LiAlSe2 (R3m)

The starting structure is that of ZnSe (F-43m), with Zn replaced by equal parts of Li and Al in one ordered arrangement.

Method
Structure relaxed by PBEsol in the program Quantum ESPRESSO. Also run on that structure: G0W0@PBE (VASP). Relaxed separately: the machine-learned potential PET-OMat-S and LAK (VASP).

Computing times, on virtual CPUs of a shared server
Method | k-points | One run
PBEsol (Quantum ESPRESSO) | 8×8×8 | 72 s on 1 CPU
LAK (VASP) | 8×8×8 | not given
r2SCANh (VASP) | 5×5×5 | not given
G0W0@PBE (VASP) | 4×4×4 | not given
PET-OMat-S | n/a | under 1 s on 1 CPU
One run is the wall time to compute the 4-atom cell from scratch, at fixed geometry with those k-points, plus any analysis of its bands, orbitals and charges, which differs between methods.

The G0W0@PBE gap is rough, as its k-mesh is coarse.

Structure
The crystal is trigonal (R3m). Its primitive cell in fractional coordinates:
a, b, c = 3.963, 3.963, 7.068 Å; α, β, γ = 106.28°, 106.28°, 60°
Li 0.9912 0.9912 0.9736
Al 0.5107 0.5107 0.5322
Se 0.6234 0.6234 0.8703
Se 0.1246 0.1246 0.3739

Li has 4 Se at 2.39 to 2.68 Å; Al has 4 Se at 2.26 to 2.52 Å.

Properties
Band gap (eV): PBEsol gives 0.75, G0W0@PBE gives 2.32, LAK gives 1.50
Formation energy (eV/atom): PBEsol gives −0.932, PET-OMat-S gives −0.979, LAK gives −1.090
Volume per atom (Å³): PBEsol gives 22.74, PET-OMat-S gives 23.71, LAK gives 23.55
Bulk modulus (GPa): PET-OMat-S gives 32
Harmonic-mean electron mass (m_e): PBEsol gives 0.177, LAK gives 0.224
Harmonic-mean hole mass (m_e): PBEsol gives 0.63, LAK gives 0.80
Shear modulus (GPa): PET-OMat-S gives 16
Highest TO phonon at Γ (cm⁻¹): PBEsol gives 463, PET-OMat-S gives 455

In PBEsol the gap is direct; the valence edge is mainly Se p; the conduction edge is mainly Al s and Se s.

Stability
At 0 K, PBEsol finds no imaginary vibration at the zone centre.